Monoclinic Sc5NbRu8In2 from first principles

This crystal was built from Hf3Ru4In (R-3m) by replacing 83.3% of the Hf by Sc in an ordered pattern, then replacing Hf by Nb.

How was it computed?
We optimised the atoms and lattice with plane-wave r2SCAN, keeping the symmetry. For comparison we relaxed it with the hybrid HSE06 and PBEsol.

Computing times, on virtual CPUs of a shared AMD EPYC server
Method | k-points | One run
r2SCAN | 7×4×4 | 2.1 min on 1 CPU
PBEsol | 7×4×4 | 74 s on 1 CPU
r2SCAN+SOC | 7×4×4 | 2.5 min on 6 CPUs
HSE06 | 7×4×4 | 1.9 min on 8 CPUs
One run is the wall time to compute the 16-atom cell from scratch, at fixed geometry with those k-points, plus any analysis of its bands, orbitals and charges, which differs between methods.

HSE06 tends to make a metal's bands too wide and its moments too large, so a GGA is often nearer to measurement. The density of states is a broadened average over interpolated bands, and can be 20% or more from the value at the Fermi level itself.

Where are the atoms?
{"space_group": "P2/m (No. 10)", "abc_angstrom": [7.776, 4.519, 7.836], "angles": [90, 109.7, 90], "sites": [["Ru", "2m", 0.3592, 0, 0.1182], ["Ru", "2n", 0.3698, 0.5, 0.6248], ["Ru", "2n", 0.8789, 0.5, 0.1196], ["Ru", "2m", 0.1208, 0, 0.365], ["In", "1e", 0.5, 0.5, 0], ["In", "1g", 0.5, 0, 0.5], ["Nb", "1a", 0, 0, 0], ["Sc", "1f", 0, 0.5, 0.5], ["Sc", "2m", 0.7424, 0, 0.2495], ["Sc", "2n", 0.258, 0.5, 0.2546]]}

What does the calculation predict?
Method | Formation energy (eV/atom) | Volume per atom (Å³) | Bulk modulus (GPa) | Density of states within 0.4 eV of E_F (states/eV per atom)
r2SCAN | −0.501 | 16.20 | 171 | 0.71
HSE06 | −0.619 | 16.08 | n/a | 0.46
PBEsol | −0.414 | 15.85 | 176 | 0.78

It has no band gap in r2SCAN, and the states at the Fermi level are mainly Ru d. It has none in HSE06 either.

What is known of its stability?
At 0 K, PBEsol finds no imaginary vibration at the zone centre.